Crystal record: TaMo6 (Fmmm)

The starting structure is that of Mo (Im-3m), with 1/7 of the Mo replaced by Ta in one ordered arrangement.

We optimised the atoms and lattice with plane-wave PBE in VASP, keeping the symmetry. For comparison we relaxed it with the machine-learned potential PET-MAD-S 1.6.

Computing times, on virtual CPUs of a shared server
Method | k-points | One run
PBE (VASP) | 13×13×13 | 3.3 min on 12 CPUs
PET-MAD-S 1.6 | n/a | under 1 s on 1 CPU
One run is the wall time to compute the 7-atom cell from scratch, at fixed geometry with those k-points, plus any analysis of its bands, orbitals and charges, which differs between methods.

The density of states is a broadened average over interpolated bands, and can be 20% or more from the value at the Fermi level itself.

Property | PBE | PET-MAD-S 1.6
Formation energy (eV/atom) | −0.042 | −0.030
Volume per atom (Å³) | 16.11 | 16.07
Bulk modulus (GPa) | n/a | 174
Density of states at E_F (states/eV per atom) | 0.53 | n/a

It has no band gap in PBE, and the states at the Fermi level are mainly Mo d. The force field EAM disagrees on the bulk modulus, giving 254 GPa.

At 0 K, PET-MAD-S 1.6 finds no imaginary vibration in a supercell of 28 atoms.

The crystal is orthorhombic (Fmmm). Its primitive cell in extended XYZ format, in Å:
7
Lattice="2.2565 0 1.5903 2.2565 0 -1.5903 0 15.7152 1.5903" pbc="T T T"
Mo 2.256 13.403 1.59
Mo 2.256 11.192 0
Mo 2.256 8.974 1.59
Mo 2.256 6.741 0
Mo 2.256 4.523 1.59
Mo 2.256 2.312 0
Ta 0 0 0